Computed properties of Hf3Pt2NiGe3 (P3m1)

This crystal was derived from Ti3Pt2NiGe3 (P3m1; itself made from TiPtGe by substitution) by replacing Ti by Hf.

Structure relaxed by HSE06 in our DFT code. Also run on that structure: the hybrid HSEsol+SOC (our DFT code). Relaxed separately: r2SCAN (our DFT code) and the machine-learned potential PET-OMat-S+D3(BJ).

Computing times, on virtual CPUs of a shared AMD EPYC server
Method | k-points | One run
HSE06 (our DFT code) | 7×7×3 | 49 s on 6 CPUs
r2SCAN (our DFT code) | 7×7×3 | 78 s on 1 CPU
MS2 (GPAW) | 7×7×3 | not given
r2SCAN-L (VASP) | 7×7×3 | not given
HSEsol+SOC (our DFT code) | 4×4×2 | 5.6 min on 4 CPUs
PET-OMat-S+D3(BJ) | n/a | under 1 s on 1 CPU
PBEsol+DMFT (w2dynamics) | 10×10×4 | not given
One run is the wall time to compute the 9-atom cell from scratch, at fixed geometry with those k-points, plus any analysis of its bands, orbitals and charges, which differs between methods. Semilocal runs correct the energies, forces and stresses of HSEsol+SOC (our DFT code) for a coarse k-mesh, and a single run's time leaves them out. DMFT's k-points and times are for primitive cells, which can have fewer atoms, and one run covers its bands and all the iterations of its loop.

The properties listed below are for a state with no moment on Ni. HSEsol is HSE06's screened hybrid on PBEsol in place of PBE.

Property | Method and value
Band gap (eV) | HSE06 gives 1.05, r2SCAN gives 0.87, HSEsol+SOC gives 0.96
Formation energy (eV/atom) | HSE06 gives −1.026, r2SCAN gives −0.960, PET-OMat-S+D3(BJ) gives −0.873
Volume per atom (Å³) | HSE06 gives 18.35, r2SCAN gives 18.37, PET-OMat-S+D3(BJ) gives 18.18
Bulk modulus (GPa) | PET-OMat-S+D3(BJ) gives 152
Harmonic-mean electron mass (m_e) | HSE06 gives 0.808, r2SCAN gives 1.001, HSEsol+SOC gives 0.848
Harmonic-mean hole mass (m_e) | HSE06 gives 0.37, r2SCAN gives 0.41, HSEsol+SOC gives 0.41
Shear modulus (GPa) | PET-OMat-S+D3(BJ) gives 66
Debye temperature from elasticity (K) | PET-OMat-S+D3(BJ) gives 295

In HSE06 the gap is indirect. Dynamical mean-field theory (PBEsol+DMFT in w2dynamics; U = 8.5 eV and J = 0.93 eV on Ni d) describes the paramagnet at 600 K. Such results depend on U and J, and a gap is typically 0.6 eV off. The paramagnet is an insulator, whose states are 4% Ni d just below the gap and 13% just above. It has a gap of about 0.8 eV and no large unscreened d moment.

At 0 K, PBEsol in our DFT code finds no imaginary vibration at the zone centre.

The crystal is trigonal (P3m1). Its primitive cell in extended XYZ format, in Å:
9
Lattice="4.271 0 0 -2.1355 3.6988 0 0 0 10.4557" pbc="T T T"
Hf 0 0 0.087
Hf 2.136 1.233 3.376
Hf 0 2.466 6.976
Ni 2.136 1.233 0.857
Ge 0 0 5.218
Ge 2.136 1.233 8.827
Ge 0 2.466 1.657
Pt 0 0 7.891
Pt 0 2.466 4.318